Relaxed structures from a DFT study of interstitial P in HfO2 (P42/nmc)

They can include metastable forms and reference structures, such as a clean host or a free molecule. Learned potentials proposed many of the starting structures, and made any amorphous part.

A periodic cell (Hf20O40P, charge +4, net moment 1 μB), relaxed in HSE06:
61
Lattice="3.5764 7.1528 -5.2019 3.5764 7.1528 5.2019 7.1528 -3.5764 -5.2019" pbc="T T T"
Hf 11.625 6.234 -8.286
O 9.785 2.643 -8.014
O 7.946 4.467 -7.633
O 8.031 0.282 -7.034
Hf 9.738 4.437 -6.352
Hf 6.255 4.464 -6.442
P 8.039 -0.925 -5.783
O 10.011 6.331 -5.479
O 9.614 2.506 -5.428
O 6.385 2.63 -5.432
O 6.138 6.28 -5.417
O 13.64 9.962 -5.431
O 8.018 8.094 -5.108
O 4.483 4.398 -5.025
O 8.048 4.509 -5.034
O 7.949 0.384 -4.67
O 11.926 8.12 -4.651
Hf 4.498 2.587 -3.977
Hf 8 6.305 -3.963
Hf 11.648 10.022 -4.016
Hf 8.034 2.619 -3.904
Hf 11.622 6.227 -3.896
Hf 4.476 6.272 -3.9
Hf 8.248 9.854 -3.823
O 9.709 6.116 -2.969
O 6.208 2.523 -2.853
O 2.812 2.74 -2.94
O 9.888 2.674 -2.821
O 6.302 6.356 -2.84
O 10.027 9.534 -2.821
O 6.086 -0.983 -2.736
O 6.429 9.861 -2.729
O 7.892 4.304 -2.559
O 4.616 4.578 -2.553
O 4.465 0.832 -2.518
O 8.053 8.042 -2.506
O 8.146 11.556 -2.426
O 8.073 0.932 -2.114
O 4.453 7.962 -2.111
Hf 9.62 4.367 -1.531
Hf 2.893 4.515 -1.524
Hf 2.85 0.814 -1.362
Hf 6.144 0.923 -1.331
Hf 6.257 4.436 -1.296
Hf 6.372 7.955 -1.311
Hf 9.674 8.089 -1.35
Hf 6.355 11.605 -1.132
O 2.521 2.705 -0.486
O 9.981 6.181 -0.506
O 6.153 9.709 -0.252
O 6.368 2.655 -0.229
O 6.164 6.214 -0.217
O 4.364 4.302 -0.003
O 8.153 4.572 -0.004
O 8.087 7.937 0.103
O 0.963 1.355 0.537
O 4.227 7.91 0.547
Hf 4.452 6.006 1.191
Hf 7.851 6.176 1.372
O 6.076 6.469 2.407
O 4.483 8.595 3.374

A periodic cell (Hf20O40P, charge +3), relaxed in HSE06:
61
Lattice="3.5764 7.1528 -5.2019 3.5764 7.1528 5.2019 7.1528 -3.5764 -5.2019" pbc="T T T"
O 9.89 2.773 -8.064
O 7.983 4.523 -7.636
Hf 9.848 4.423 -6.594
Hf 6.32 4.306 -6.426
O 6.147 6.203 -5.692
O 9.822 2.602 -5.456
O 9.675 6.209 -5.532
O 13.382 9.69 -5.413
O 6.294 2.567 -5.342
O 4.496 4.312 -5.098
O 8.061 4.272 -5.065
O 7.954 0.706 -4.999
O 11.329 8.098 -4.874
O 7.788 7.937 -4.575
Hf 4.355 6.078 -4.11
Hf 8.111 2.454 -3.97
Hf 8.283 5.923 -4.011
Hf 8.199 10.096 -3.957
Hf 8.218 -1.051 -3.847
Hf 4.636 2.643 -3.773
Hf 11.657 6.383 -3.801
Hf 11.635 9.774 -3.817
P 6.582 7.942 -3.495
O 6.327 6.386 -3.212
O 6.394 10.347 -3.057
O 6.308 -0.941 -2.915
O 2.762 2.726 -2.881
O 9.784 6.586 -2.907
O 6.408 2.71 -2.795
O 9.861 2.688 -2.802
O 9.817 9.713 -2.749
O 4.588 4.541 -2.484
O 8.283 11.761 -2.489
O 8.093 0.904 -2.362
O 8.095 4.59 -2.411
O 11.735 8.074 -2.321
O 7.54 8.244 -2.252
O 4.56 1.018 -2.206
O 4.615 8.201 -2.154
Hf 2.661 0.877 -1.461
Hf 6.405 11.608 -1.442
Hf 6.395 0.832 -1.34
Hf 2.821 4.404 -1.335
Hf 6.339 4.355 -1.299
Hf 9.936 7.971 -1.258
Hf 9.813 4.375 -1.216
Hf 6.117 8.105 -0.722
O 6.31 6.166 -0.351
O 9.534 6.215 -0.358
O 2.759 2.65 -0.32
O 6.035 2.621 -0.271
O 6.007 10.022 -0.209
O 4.514 4.566 0.116
O 7.978 4.306 0.206
O 0.647 0.828 0.275
O 7.959 8.103 0.336
O 4.344 8.085 0.377
Hf 8.091 6.162 1.234
Hf 4.436 6.257 1.301
O 6.262 6.688 2.083
O 4.367 8.274 2.916

A periodic cell (Hf20O40P, charge +2, net moment 1 μB), relaxed in HSE06:
61
Lattice="3.5764 7.1528 -5.2019 3.5764 7.1528 5.2019 7.1528 -3.5764 -5.2019" pbc="T T T"
O 9.594 2.59 -7.833
O 7.943 4.507 -7.594
Hf 6.251 4.326 -6.462
Hf 9.76 4.486 -6.502
O 6.26 6.506 -5.622
O 6.347 2.582 -5.397
O 9.912 6.19 -5.389
O 9.793 2.767 -5.322
O 13.562 9.867 -5.309
O 4.52 4.369 -4.978
O 7.95 4.52 -4.992
O 11.575 8.14 -4.865
O 8.22 0.874 -4.811
O 8.395 8.004 -4.848
P 5.781 7.506 -4.431
Hf 11.589 6.282 -3.973
Hf 8.011 9.834 -3.999
Hf 4.639 2.599 -3.898
Hf 8.086 2.758 -3.862
Hf 11.492 9.915 -3.887
Hf 8.141 6.246 -3.822
Hf 7.92 -0.745 -3.693
Hf 4.143 5.85 -3.626
O 6.201 5.813 -3.052
O 6.253 9.89 -2.911
O 6.326 2.733 -2.794
O 9.821 6.248 -2.772
O 9.791 9.763 -2.751
O 6.182 -0.946 -2.742
O 9.827 2.624 -2.749
O 4.601 0.944 -2.429
O 4.394 7.925 -2.43
O 8.025 0.839 -2.258
O 4.341 4.335 -2.278
O 8.132 4.437 -2.348
O 7.947 7.893 -2.341
O 8.113 11.68 -2.337
O 11.617 7.779 -2.204
Hf 2.687 1.07 -1.791
Hf 9.747 7.964 -1.358
Hf 6.264 4.488 -1.345
Hf 9.837 4.481 -1.262
Hf 6.179 8.118 -1.27
Hf 6.318 11.672 -1.323
Hf 6.261 0.922 -1.164
Hf 2.584 4.507 -1.107
O 3.066 2.612 -0.461
O 6.347 6.261 -0.387
O 6.086 9.897 -0.379
O 6.266 2.765 -0.193
O 9.835 6.279 -0.143
O 1.066 1.206 0.027
O 8.096 4.462 0.219
O 4.522 8.011 0.176
O 8.006 8.081 0.187
O 4.462 4.539 0.281
Hf 8.037 6.265 1.229
Hf 4.418 6.29 1.306
O 6.298 9.715 2.069
O 6.264 6.45 2.195
O 4.366 8.069 2.719

A periodic cell (Hf20O40P, charge +1), relaxed in HSE06:
61
Lattice="3.5764 7.1528 -5.2019 3.5764 7.1528 5.2019 7.1528 -3.5764 -5.2019" pbc="T T T"
O 9.581 2.603 -7.824
O 7.94 4.54 -7.584
Hf 9.77 4.499 -6.492
Hf 6.27 4.34 -6.435
O 6.338 6.458 -5.672
O 6.373 2.581 -5.385
O 9.937 6.208 -5.422
O 9.804 2.763 -5.331
O 13.541 9.872 -5.323
O 4.485 4.306 -4.995
O 7.986 4.517 -4.975
O 8.43 8.017 -4.86
O 8.249 0.868 -4.794
O 11.582 8.143 -4.828
P 5.634 7.365 -4.418
Hf 11.564 6.273 -3.962
Hf 8.018 9.805 -4.005
Hf 4.631 2.57 -3.854
Hf 8.094 2.76 -3.853
Hf 8.046 6.301 -3.853
Hf 11.49 9.935 -3.895
Hf 7.942 -0.772 -3.698
Hf 4.101 5.764 -3.662
O 6.189 5.727 -3.046
O 6.285 9.948 -2.9
O 6.178 -0.914 -2.769
O 9.838 2.596 -2.765
O 6.337 2.691 -2.784
O 9.767 6.268 -2.796
O 9.809 9.763 -2.744
O 4.582 0.948 -2.396
O 4.393 8.035 -2.414
O 4.347 4.282 -2.252
O 8.133 4.386 -2.326
O 7.939 7.944 -2.345
O 8.15 11.72 -2.316
O 8.037 0.824 -2.244
O 11.622 7.737 -2.172
Hf 2.655 1.069 -1.73
Hf 9.741 7.968 -1.366
Hf 6.26 4.489 -1.335
Hf 9.838 4.501 -1.263
Hf 6.164 8.14 -1.288
Hf 6.332 11.66 -1.346
Hf 6.273 0.929 -1.184
Hf 2.591 4.499 -1.096
O 3.126 2.637 -0.457
O 6.352 6.283 -0.42
O 6.049 9.896 -0.38
O 6.291 2.762 -0.192
O 9.824 6.287 -0.154
O 1.112 1.284 -0.061
O 8.085 4.488 0.234
O 4.506 8.008 0.169
O 8.019 8.091 0.188
O 4.505 4.544 0.299
Hf 8.036 6.287 1.24
Hf 4.419 6.293 1.305
O 6.281 9.683 2.073
O 6.259 6.508 2.159
O 4.34 8.075 2.704

A periodic cell (Hf20O40P, net moment 1 μB), relaxed in HSE06:
61
Lattice="3.5764 7.1528 -5.2019 3.5764 7.1528 5.2019 7.1528 -3.5764 -5.2019" pbc="T T T"
O 9.624 2.543 -7.869
O 8.053 4.491 -7.634
Hf 6.374 4.327 -6.453
Hf 9.816 4.409 -6.463
O 6.7 6.179 -5.767
O 9.936 6.158 -5.489
O 6.363 2.533 -5.429
O 9.927 2.664 -5.37
O 13.466 9.836 -5.295
O 4.508 4.312 -4.984
O 8.123 4.352 -4.981
O 8.265 7.957 -5.014
O 7.555 -2.082 -4.906
O 8.248 0.843 -4.775
O 11.434 8.091 -4.757
P 5.277 7.733 -4.543
Hf 8.044 9.722 -4.083
Hf 7.972 6.18 -3.97
Hf 11.612 6.248 -3.883
Hf 11.522 9.909 -3.927
Hf 4.583 2.583 -3.826
Hf 8.104 2.68 -3.826
Hf 4.169 5.788 -3.689
Hf 8.176 -0.702 -3.536
O 6.167 5.841 -3.074
O 2.723 2.546 -2.974
O 9.768 6.186 -2.933
O 6.283 -0.822 -2.848
O 6.332 2.74 -2.841
O 9.869 2.674 -2.768
O 9.769 9.805 -2.822
O 6.487 10.091 -2.76
O 4.673 0.953 -2.451
O 7.865 7.943 -2.49
O 8.072 4.411 -2.377
O 4.46 8.033 -2.283
O 8.119 0.948 -2.183
O 4.371 4.312 -2.238
O 11.551 7.776 -2.162
O 8.253 11.954 -2.226
Hf 2.854 0.862 -1.591
Hf 9.651 8.017 -1.468
Hf 6.274 4.474 -1.341
Hf 9.801 4.531 -1.327
Hf 6.459 11.713 -1.311
Hf 6.32 0.834 -1.186
Hf 2.561 4.437 -1.152
Hf 6.21 8.149 -1.172
O 9.377 6.359 -0.458
O 2.951 2.638 -0.379
O 6.284 6.271 -0.437
O 6.246 2.697 -0.254
O 6.013 9.968 -0.305
O 8 4.446 0.206
O 7.9 8.167 0.164
O 4.534 8.02 0.302
O 4.562 4.471 0.356
Hf 8.124 6.278 1.193
Hf 4.493 6.243 1.328
O 6.353 6.555 2.082
O 4.469 8.05 2.958

A periodic cell (Hf20O40P, charge -1), relaxed in HSE06:
61
Lattice="3.5764 7.1528 -5.2019 3.5764 7.1528 5.2019 7.1528 -3.5764 -5.2019" pbc="T T T"
O 9.926 2.655 -8.155
O 8.087 4.135 -7.381
Hf 6.235 4.372 -6.673
Hf 9.826 4.414 -6.384
O 13.06 9.801 -5.558
O 6.152 6.059 -5.479
O 9.859 2.49 -5.445
O 6.254 2.819 -5.395
O 9.86 6.248 -5.389
O 8 7.941 -5.081
O 4.232 4.471 -4.952
O 11.536 8.013 -4.887
O 8.229 4.47 -4.848
O 7.492 -2.78 -4.711
O 7.633 0.921 -4.696
Hf 11.693 6.234 -4.003
Hf 8.119 9.83 -3.954
Hf 8.02 2.694 -3.905
Hf 4.633 2.765 -3.883
Hf 4.589 6.234 -3.92
Hf 11.635 9.857 -3.888
Hf 8.249 6.233 -3.793
Hf 7.886 -0.976 -3.617
O 2.768 2.934 -3.112
O 6.358 6.56 -3.039
O 6.296 9.741 -2.995
O 9.798 9.927 -2.857
O 9.708 2.557 -2.84
O 10.038 6.181 -2.768
O 6.008 -1.021 -2.735
O 6.34 2.737 -2.741
O 4.526 0.973 -2.547
O 8.25 8.046 -2.461
O 4.689 4.64 -2.398
O 11.57 8.313 -2.365
O 8.061 4.637 -2.287
O 7.952 11.593 -2.333
O 7.972 0.676 -2.24
O 4.462 8.093 -2.203
Hf 2.73 4.595 -1.675
Hf 6.418 8.089 -1.494
Hf 2.907 0.464 -1.437
Hf 6.234 0.847 -1.252
Hf 6.188 11.614 -1.256
Hf 9.868 4.45 -1.235
Hf 9.942 8.073 -1.213
Hf 6.34 4.438 -1.135
P 1.895 2.451 -0.555
O 3.418 3.167 -0.427
O 6.456 6.394 -0.415
O 5.99 9.766 -0.425
O 9.625 6.289 -0.282
O 6.282 2.592 -0.215
O 8.046 8.261 0.112
O 7.951 4.511 0.355
O 4.294 7.956 0.417
O 5.026 4.573 0.473
Hf 8.042 6.426 1.074
Hf 4.357 6.205 1.4
O 6.372 6.115 2.276
O 4.511 7.616 3.015

A periodic cell (Hf20O40P, charge -2, net moment 1 μB), relaxed in HSE06:
61
Lattice="3.5764 7.1528 -5.2019 3.5764 7.1528 5.2019 7.1528 -3.5764 -5.2019" pbc="T T T"
O 9.917 2.6 -8.154
O 8.169 4.109 -7.478
Hf 6.395 4.496 -6.669
Hf 9.843 4.412 -6.423
O 13.046 9.825 -5.599
O 9.794 2.495 -5.459
O 5.841 6.103 -5.516
O 6.212 2.891 -5.381
O 9.919 6.205 -5.386
O 8.024 7.95 -5.058
O 8.118 4.513 -4.945
O 4.064 4.465 -4.824
O 11.594 7.969 -4.813
O 7.413 -2.702 -4.697
O 7.572 0.949 -4.64
Hf 11.713 6.149 -3.996
Hf 4.615 2.785 -3.866
Hf 7.998 2.751 -3.906
Hf 4.562 6.289 -3.911
Hf 8.154 9.842 -3.918
Hf 11.651 9.826 -3.906
Hf 8.269 6.249 -3.821
Hf 7.934 -0.926 -3.566
O 6.384 6.575 -3.091
O 2.756 2.851 -3.043
O 9.685 2.488 -2.873
O 6.342 9.809 -2.922
O 6.042 -1.029 -2.759
O 10.028 6.134 -2.817
O 9.829 9.947 -2.818
O 6.332 2.752 -2.723
O 4.566 0.972 -2.582
O 8.266 8.058 -2.47
O 8.07 4.586 -2.354
O 4.698 4.658 -2.358
O 11.561 8.29 -2.304
O 8.014 11.64 -2.26
O 7.965 0.658 -2.168
O 4.485 8.063 -2.239
Hf 2.726 4.558 -1.656
Hf 2.935 0.426 -1.474
Hf 6.438 8.069 -1.496
Hf 6.186 0.791 -1.257
Hf 9.879 4.498 -1.24
Hf 9.916 8.188 -1.185
Hf 6.222 11.598 -1.223
Hf 6.363 4.393 -1.14
P 1.945 2.386 -0.465
O 6.53 6.361 -0.485
O 3.454 3.154 -0.4
O 9.571 6.348 -0.364
O 5.974 9.721 -0.41
O 6.305 2.553 -0.195
O 8.025 8.286 0.112
O 7.967 4.5 0.329
O 4.317 7.882 0.36
O 5.05 4.574 0.477
Hf 8.066 6.422 1.052
Hf 4.337 6.172 1.425
O 6.351 6.136 2.188
O 4.498 7.668 2.95

A periodic cell (Hf20O40P, charge +4, net moment 1 μB), relaxed in HSE06:
61
Lattice="3.5764 7.1528 -5.2019 3.5764 7.1528 5.2019 7.1528 -3.5764 -5.2019" pbc="T T T"
O 9.867 2.844 -8.021
O 7.89 4.509 -7.727
Hf 6.243 4.322 -6.472
Hf 9.778 4.478 -6.547
O 6.414 6.234 -5.846
O 9.632 6.325 -5.53
O 6.282 2.621 -5.367
O 9.825 2.607 -5.382
O 13.505 9.668 -5.438
O 8.104 4.324 -5.177
O 7.955 0.804 -5.085
O 4.615 4.404 -5.033
O 11.558 8.051 -5.04
O 7.619 8.111 -4.32
Hf 8.143 6.043 -4.088
Hf 4.34 6.13 -4.056
Hf 8.098 -0.917 -4.008
Hf 8.028 2.566 -4.019
Hf 4.546 2.703 -3.787
Hf 11.559 6.394 -3.797
Hf 11.553 9.739 -3.814
O 6.272 6.429 -3.253
P 6.426 8.072 -3.087
O 6.389 10.01 -2.971
O 6.365 -1.166 -2.886
O 9.716 6.624 -2.926
O 2.66 2.695 -2.839
O 6.372 2.669 -2.789
O 9.733 9.718 -2.766
O 9.689 2.635 -2.739
O 8.072 4.569 -2.552
O 8.069 0.754 -2.486
O 4.528 4.507 -2.464
O 8.136 11.789 -2.478
O 11.676 8.1 -2.39
O 4.522 1.032 -2.109
O 5.023 8.082 -2.114
O 7.535 8.122 -1.95
Hf 2.614 0.943 -1.433
Hf 6.379 0.885 -1.389
Hf 6.324 4.338 -1.353
Hf 2.74 4.474 -1.353
Hf 6.255 11.526 -1.358
Hf 9.761 4.31 -1.253
Hf 9.754 7.985 -1.25
O 6.802 6.066 -0.56
O 2.77 2.756 -0.302
O 9.747 6.153 -0.29
Hf 6.227 7.94 -0.326
O 6.119 2.591 -0.211
O 6.295 9.935 -0.088
O 8.105 4.188 0.136
O 4.642 4.696 0.102
O 0.844 0.82 0.199
O 4.23 8.123 0.275
O 8.211 8.033 0.458
Hf 4.58 3.003 1.174
Hf 8.125 6.023 1.174
Hf 4.219 6.317 1.394
O 6.21 6.883 1.709
O 4.3 8.137 2.822

A periodic cell (Hf20O40P, charge +3), relaxed in HSE06:
61
Lattice="3.5764 7.1528 -5.2019 3.5764 7.1528 5.2019 7.1528 -3.5764 -5.2019" pbc="T T T"
O 9.912 2.622 -7.974
Hf 11.561 6.313 -7.697
O 8.133 4.49 -7.559
Hf 9.796 4.138 -6.372
Hf 6.374 4.373 -6.446
O 10.177 6.138 -5.911
O 9.754 2.443 -5.326
O 6.312 2.651 -5.337
O 6.311 6.121 -5.336
O 13.38 9.662 -5.344
O 4.457 4.346 -5.069
P 7.964 -0.858 -4.929
O 7.868 0.775 -4.885
O 8.202 4.421 -4.934
O 8.069 8.011 -4.918
O 11.28 8.027 -4.778
Hf 11.572 6.144 -4.073
Hf 4.492 6.17 -3.921
Hf 11.665 9.735 -3.885
Hf 4.564 2.609 -3.833
Hf 8.095 2.562 -3.815
Hf 7.993 6.203 -3.848
Hf 8.14 9.805 -3.831
O 9.799 6.428 -3.075
O 6.307 10.234 -3.115
O 6.076 -0.324 -3.006
O 9.936 2.601 -2.77
O 6.303 2.639 -2.747
O 6.303 6.247 -2.722
O 9.867 9.839 -2.743
O 4.603 4.449 -2.484
O 8.104 4.407 -2.391
O 8.252 11.647 -2.434
O 4.476 7.881 -2.335
O 7.961 8.177 -2.308
O 4.257 1.358 -2.154
O 11.641 8.259 -2.231
O 8.088 1.149 -2.052
Hf 2.797 4.411 -1.52
Hf 6.319 4.375 -1.356
Hf 9.848 8.143 -1.404
Hf 6.518 11.614 -1.352
Hf 2.557 0.66 -1.323
Hf 9.877 4.21 -1.315
Hf 6.11 1.039 -1.181
Hf 6.302 7.768 -1.164
O 5.812 9.759 -0.713
O 2.127 2.631 -0.626
O 10.2 6.184 -0.594
O 6.299 2.801 -0.097
O 6.27 6.018 -0.108
O 0.87 0.671 0.064
O 4.326 4.297 0.099
O 8.32 4.477 0.228
O 4.462 7.808 0.206
O 7.909 7.983 0.273
Hf 4.49 6.058 1.248
Hf 8.014 6.132 1.337
O 6.219 10.199 1.938
O 6.317 6.302 2.434
O 4.466 8.09 2.725

A periodic cell (Hf20O40P, charge +1), relaxed in HSE06:
61
Lattice="3.5764 7.1528 -5.2019 3.5764 7.1528 5.2019 7.1528 -3.5764 -5.2019" pbc="T T T"
O 9.948 2.596 -7.966
Hf 11.613 6.271 -7.89
O 8.066 4.243 -7.291
Hf 6.134 4.331 -6.614
Hf 9.804 4.174 -6.289
O 10.227 6.258 -5.861
O 9.774 2.37 -5.297
O 6.339 2.738 -5.299
O 6.516 5.931 -5.345
O 13.136 10.168 -5.322
P 8.08 -0.877 -5.174
O 8.064 7.915 -5.085
O 4.349 4.524 -5.042
O 7.835 0.747 -4.834
O 11.83 8.113 -4.797
O 8.522 4.433 -4.687
Hf 11.712 6.158 -4.111
Hf 4.639 2.766 -3.865
Hf 8.133 9.735 -3.888
Hf 8.139 2.662 -3.77
Hf 4.565 6.247 -3.81
Hf 8.063 6.2 -3.805
Hf 11.66 9.85 -3.751
O 2.761 3.093 -3.234
O 6.329 9.324 -3.203
O 6.066 -0.603 -3.038
O 9.98 6.261 -2.998
O 6.322 6.357 -2.821
O 6.316 2.614 -2.73
O 9.974 2.783 -2.682
O 9.793 9.782 -2.729
O 4.291 1.08 -2.458
O 4.704 4.488 -2.433
O 8.201 7.949 -2.436
O 7.889 11.461 -2.437
O 8.071 4.445 -2.256
O 4.402 7.88 -2.284
O 8.114 1.092 -2.208
O 11.676 8.229 -2.201
Hf 2.873 4.421 -1.554
Hf 6.031 0.939 -1.366
Hf 10.08 4.649 -1.438
Hf 6.436 7.971 -1.421
Hf 2.699 0.52 -1.264
Hf 9.928 8.008 -1.286
Hf 6.385 4.374 -1.106
Hf 6.222 11.97 -1.043
O 5.778 9.841 -0.829
O 2.476 2.62 -0.54
O 9.075 6.234 -0.512
O 6.14 6.277 -0.24
O 1.027 0.456 -0.086
O 6.263 2.543 -0.148
O 4.474 4.307 0.145
O 7.788 8.29 0.162
O 4.298 7.863 0.288
O 7.551 4.487 0.618
Hf 7.924 6.405 1.154
Hf 4.466 6.091 1.255
O 6.209 6.113 2.47
O 4.737 8.206 2.689

A periodic cell (Hf20O40P, charge -1), relaxed in HSE06:
61
Lattice="3.5764 7.1528 -5.2019 3.5764 7.1528 5.2019 7.1528 -3.5764 -5.2019" pbc="T T T"
Hf 11.62 6.331 -7.953
O 9.661 2.491 -7.842
O 8.353 4.609 -7.677
Hf 6.515 4.509 -6.68
Hf 9.909 4.07 -6.263
O 10.297 6.189 -6.08
O 6.522 6.04 -5.433
O 6.05 2.931 -5.315
O 13.546 10.05 -5.317
O 7.906 1.201 -5.194
P 7.8 -1.646 -5.055
O 8.275 4.299 -5.019
O 8.377 7.766 -4.942
O 11.877 8.145 -4.874
O 4.005 4.41 -4.711
O 5.271 7.811 -4.656
Hf 11.569 6.296 -4.137
Hf 8.078 9.667 -4.023
Hf 11.628 9.9 -3.969
Hf 7.948 2.628 -3.773
Hf 7.877 6.107 -3.848
Hf 4.441 2.706 -3.739
Hf 4.294 6.137 -3.708
O 6.224 -0.141 -3.275
O 9.801 5.806 -3.294
O 6.39 10.345 -3.132
O 9.76 2.68 -2.799
O 6.173 2.684 -2.726
O 6.169 6.174 -2.729
O 9.919 9.898 -2.745
O 7.958 8.112 -2.474
O 4.335 1.003 -2.369
O 7.871 4.414 -2.429
O 11.313 7.758 -2.425
O 4.41 7.878 -2.286
O 8.03 1.144 -2.168
O 4.368 4.447 -2.201
O 8.179 11.933 -2.024
Hf 9.752 4.548 -1.497
Hf 6.056 0.934 -1.374
Hf 2.633 0.762 -1.308
Hf 2.35 4.186 -1.309
Hf 6.32 7.862 -1.25
Hf 6.164 4.412 -1.161
Hf 9.752 8.308 -1.221
Hf 6.349 11.816 -1.207
O 9.172 6.449 -0.762
O 5.799 9.794 -0.788
O 3.353 2.602 -0.504
O 6.36 2.567 -0.187
O 6.301 6.23 -0.18
O 3.002 5.867 -0.146
O 7.999 4.443 0.162
O 7.792 8.255 0.22
O 4.442 7.911 0.316
O 4.989 4.373 0.605
Hf 8.11 6.275 1.135
Hf 4.492 6.151 1.442
O 6.087 9.798 2.222
O 6.426 6.223 2.35
O 4.479 7.701 2.936

A periodic cell (Hf20O40P, charge -3), relaxed in HSE06:
61
Lattice="3.5764 7.1528 -5.2019 3.5764 7.1528 5.2019 7.1528 -3.5764 -5.2019" pbc="T T T"
O 9.941 4.081 -8.788
O 9.44 1.812 -8.201
O 7.912 4.474 -7.683
Hf 9.748 4.59 -6.639
Hf 6.372 4.24 -6.373
O 6.933 6.169 -6.011
O 10.255 2.785 -5.935
O 13.331 9.758 -5.519
O 6.243 2.478 -5.307
O 9.786 6.156 -5.307
O 6.387 -0.761 -5.151
O 4.665 4.607 -5.144
O 8.162 4.248 -4.994
O 8.435 8.126 -4.917
O 8.502 0.96 -4.749
O 11.339 8.015 -4.693
P 5.301 7.892 -4.547
Hf 7.875 6.361 -4.142
Hf 8.128 9.896 -4.023
Hf 11.654 10.034 -4.009
Hf 4.456 2.625 -3.861
Hf 8.085 2.673 -3.702
Hf 4.124 5.929 -3.743
Hf 11.331 6.27 -3.671
Hf 7.978 -0.702 -3.643
O 6.307 5.554 -3.228
O 10.05 2.441 -3.13
O 6.409 10.139 -2.943
O 6.289 2.658 -2.774
O 9.475 6.191 -2.681
O 9.96 9.606 -2.728
O 6.188 -0.623 -2.596
O 7.835 8.04 -2.476
O 8.423 11.628 -2.501
O 4.541 1.056 -2.444
O 4.407 4.272 -2.432
O 8.169 0.962 -2.147
O 8.271 4.034 -2.15
O 4.462 8.73 -1.984
O 11.441 7.424 -1.892
Hf 2.678 0.889 -1.596
Hf 6.622 11.714 -1.548
Hf 6.311 4.482 -1.444
Hf 9.583 7.969 -1.388
Hf 2.609 4.358 -1.266
Hf 6.218 8.32 -1.239
Hf 6.367 0.926 -1.101
Hf 9.868 4.573 -0.964
O 5.936 6.381 -0.788
O 3.202 2.623 -0.505
O 6.609 10.06 -0.325
O 6.426 2.804 -0.194
O 4.629 4.483 0.128
O 7.891 4.785 0.13
O 7.944 7.952 0.148
O 4.703 8.243 0.405
Hf 4.557 6.318 0.961
Hf 8.156 6.345 1.417
O 6.265 6.611 1.961
O 6.163 9.711 2.193
O 4.279 8.103 2.976

A periodic cell (Hf20O40P, charge +5), relaxed in DD-RSH-CAM:
61
Lattice="3.5764 7.1528 -5.2019 3.5764 7.1528 5.2019 7.1528 -3.5764 -5.2019" pbc="T T T"
Hf 11.618 6.229 -8.29
O 9.752 2.616 -8.003
O 7.856 4.444 -7.673
O 8.052 0.277 -7.026
Hf 9.665 4.445 -6.442
Hf 6.251 4.465 -6.379
P 8.049 -0.93 -5.792
O 9.983 6.29 -5.531
O 9.648 2.547 -5.406
O 6.393 2.594 -5.427
O 6.128 6.312 -5.418
O 13.597 9.92 -5.408
O 8.031 8.096 -5.079
O 4.489 4.395 -5.031
O 8.032 4.508 -5.045
O 7.996 0.355 -4.681
O 11.757 8.101 -4.726
Hf 4.522 2.595 -3.955
Hf 11.656 9.978 -4.01
Hf 8.046 2.63 -3.896
Hf 11.628 6.227 -3.905
Hf 4.469 6.28 -3.888
Hf 7.993 6.296 -3.949
Hf 8.151 9.802 -3.827
O 2.811 2.627 -2.954
O 9.723 6.205 -2.981
O 9.952 9.527 -2.867
O 6.095 -1.119 -2.788
O 6.232 2.614 -2.82
O 9.913 2.701 -2.805
O 6.283 6.273 -2.82
O 6.416 9.916 -2.737
O 7.96 4.329 -2.55
O 4.589 0.808 -2.468
O 4.546 4.562 -2.539
O 7.96 8.037 -2.465
O 8.209 11.572 -2.461
O 8.08 0.957 -2.162
O 4.443 7.923 -2.148
Hf 9.637 4.362 -1.458
Hf 2.897 0.828 -1.413
Hf 2.878 4.529 -1.438
Hf 6.257 4.452 -1.399
Hf 9.647 8.07 -1.399
Hf 6.243 0.994 -1.206
Hf 6.292 7.92 -1.219
Hf 6.414 11.596 -1.211
O 2.534 2.68 -0.495
O 9.988 6.203 -0.512
O 6.152 9.755 -0.284
O 6.336 2.753 -0.191
O 6.187 6.147 -0.192
O 4.378 4.332 0.071
O 8.139 4.554 0.056
O 8.076 7.947 0.122
O 0.941 1.372 0.529
O 4.356 7.939 0.495
Hf 4.438 6.067 1.197
Hf 7.936 6.231 1.361
O 6.14 6.481 2.358
O 4.477 8.597 3.39

A periodic cell (Hf20O40P, charge +4, net moment 1 μB), relaxed in DD-RSH-CAM:
61
Lattice="3.5764 7.1528 -5.2019 3.5764 7.1528 5.2019 7.1528 -3.5764 -5.2019" pbc="T T T"
Hf 11.627 6.233 -8.298
O 9.79 2.634 -8.019
O 7.949 4.471 -7.631
O 8.03 0.274 -7.033
Hf 9.732 4.437 -6.354
Hf 6.257 4.464 -6.444
P 8.04 -0.925 -5.798
O 10.003 6.329 -5.48
O 9.613 2.513 -5.432
O 6.383 2.629 -5.432
O 6.138 6.28 -5.419
O 13.64 9.952 -5.433
O 8.016 8.094 -5.104
O 4.482 4.397 -5.022
O 8.045 4.509 -5.03
O 7.951 0.371 -4.684
O 11.923 8.114 -4.656
Hf 4.499 2.585 -3.973
Hf 8 6.304 -3.962
Hf 11.647 10.014 -4.01
Hf 8.036 2.636 -3.906
Hf 11.621 6.226 -3.897
Hf 4.478 6.257 -3.9
Hf 8.248 9.85 -3.822
O 9.712 6.113 -2.974
O 6.215 2.523 -2.859
O 2.808 2.743 -2.946
O 9.883 2.683 -2.824
O 6.298 6.357 -2.846
O 10.024 9.53 -2.813
O 6.09 -0.973 -2.736
O 6.428 9.849 -2.73
O 4.463 0.833 -2.508
O 7.895 4.301 -2.546
O 4.613 4.581 -2.542
O 8.057 8.039 -2.497
O 8.145 11.553 -2.424
O 8.076 0.924 -2.119
O 4.447 7.969 -2.115
Hf 9.623 4.368 -1.522
Hf 2.89 4.514 -1.513
Hf 2.85 0.818 -1.354
Hf 6.147 0.928 -1.331
Hf 6.256 4.437 -1.287
Hf 6.369 7.954 -1.315
Hf 9.677 8.084 -1.343
Hf 6.36 11.602 -1.139
O 2.508 2.704 -0.499
O 9.995 6.181 -0.518
O 6.156 9.711 -0.256
O 6.369 2.658 -0.226
O 6.162 6.215 -0.215
O 4.357 4.306 0.008
O 8.161 4.569 0.007
O 8.088 7.938 0.104
O 0.961 1.367 0.522
O 4.226 7.917 0.543
Hf 4.45 6.015 1.196
Hf 7.851 6.18 1.375
O 6.078 6.475 2.412
O 4.485 8.603 3.376
